Tetragonal La2SmAg from first principles

This crystal was built from La2YAg (I4/mmm) by replacing Y by Dy, then replacing Dy by Sm.

PBEsol: plane-wave DFT, gave the structure
MACE-MPA-0: machine-learned potential, relaxed for itself
r2SCAN: meta-GGA DFT, relaxed for itself

Computing times, on virtual CPUs of a shared Intel Xeon server
Method | k-points | One run
PBEsol | 7×7×7 | 70 s on 16 CPUs
r2SCAN | 7×7×7 | 3.8 min on 16 CPUs
MACE-MPA-0 | n/a | under 1 s on 1 CPU
One run is the wall time to compute the 8-atom cell from scratch, at fixed geometry with those k-points, plus any analysis of its bands, orbitals and charges, which differs between methods.

PBEsol: Without U the 4f levels lie too near the Fermi level. r2SCAN: Without U the 4f levels lie too near the Fermi level. The density of states is a broadened average over interpolated bands, and can be 20% or more from the value at the Fermi level itself. Bulk La2SmAg was computed with parallel spins. At its relaxed geometry under PBEsol, the lower of two antiparallel starts ends about 25 meV per magnetic atom lower, so the moment, gap and stability given are not the ground state's.

The crystal is tetragonal (I4/mmm). Its primitive cell in extended XYZ format, in Å:
8
Lattice="0 -5.271 0 -5.271 0 0 2.6355 -2.6355 -8.6058" pbc="T T T"
Sm -2.636 -2.636 -2.532
Sm 0 -5.271 -6.074
Ag -2.636 -5.271 -4.303
Ag 0 -2.636 -4.303
La 0 -2.636 0
La -2.636 0 0
La -2.636 -2.636 -6.135
La 0 -5.271 -2.471

Property | PBEsol | MACE-MPA-0 | r2SCAN
Formation energy (eV/atom) | −0.099 | −0.134 | −0.094
Spin moment per atom (μB) | 1.60 | n/a | 1.95
Volume per atom (Å³) | 29.89 | 31.41 | 33.18
Bulk modulus (GPa) | n/a | 37 | n/a
Density of states at E_F (states/eV per atom) | 3.33 | n/a | 2.03

It has no band gap in PBEsol, and the states at the Fermi level are mainly Sm f and La d.

At 0 K, MACE-MPA-0 finds no imaginary vibration in a supercell of 32 atoms.